Trigonal In6GaP7 from first principles

The starting structure is that of InP (F-43m), with 1/7 of the In replaced by Ga in one ordered arrangement.

The geometry is from r2SCAN (our DFT code, 500 eV cutoff) under symmetry constraints. Single-point runs followed with G0W0@r2SCAN (VASP). Values from PBEsol (our DFT code) follow a separate relaxation.

Computing times, on virtual CPUs of a shared Intel Xeon server
Method | k-points | One run
r2SCAN (our DFT code) | 4×4×4 | 2.1 min on 4 CPUs
PBEsol (our DFT code) | 4×4×4 | 4 min on 1 CPU
r2SCAN+rVV10 (our DFT code) | 4×4×4 | 2.1 min on 1 CPU
HSE06 (VASP) | 2×2×2 | not given
HISS (our DFT code) | 2×2×2 | 86 s on 6 CPUs
G0W0@r2SCAN (VASP) | 2×2×2 | not given
evGW0@r2SCAN (VASP) | 2×2×2 | not given
One run is the wall time to compute the 14-atom cell from scratch, at fixed geometry with those k-points, plus any analysis of its bands, orbitals and charges, which differs between methods. Semilocal runs correct the energies, forces and stresses of HSE06 (VASP) and HISS (our DFT code) for a coarse k-mesh, and a single run's time leaves them out.

The G0W0@r2SCAN gap is rough, as its basis and k-mesh aren't fully converged. The formation energy's elemental references include orthorhombic P.

Property | Method and value
Band gap (eV) | r2SCAN gives 1.16, G0W0@r2SCAN gives 1.48, PBEsol gives 0.70
Formation energy (eV/atom) | r2SCAN gives −0.391, PBEsol gives −0.233
Volume per atom (Å³) | r2SCAN gives 24.89, PBEsol gives 24.55
Bulk modulus (GPa) | r2SCAN gives 71, PBEsol gives 69

In r2SCAN the gap is direct; the valence edge is mainly P p; the conduction edge is mainly In s and P s. The self-consistent evGW0@r2SCAN in the program VASP gives a band gap of 1.53 eV. The hybrid HISS in our DFT code disagrees on the band gap, giving 2.05 eV. GAM in the program VASP disagrees on the formation energy, giving −0.113 eV/atom. The tight-binding model GFN1-xTB has no result, as it failed a test of convergence.

At 0 K, PBEsol finds no imaginary vibration at the zone centre.

data_In6GaP7
_symmetry_space_group_name_H-M 'R3'
_symmetry_Int_Tables_number 146
_cell_length_a 10.923
_cell_length_b 10.923
_cell_length_c 10.117
_cell_angle_alpha 90
_cell_angle_beta 90
_cell_angle_gamma 120
loop_
_atom_site_label
_atom_site_fract_x
_atom_site_fract_y
_atom_site_fract_z
P1 0.109 0.624 0.3044
P2 0.2381 0.0499 0.2954
P3 0 0 0.9505
Ga1 0 0 0.7151
In1 0.2393 0.0499 0.0433
In2 0.0945 0.6166 0.0517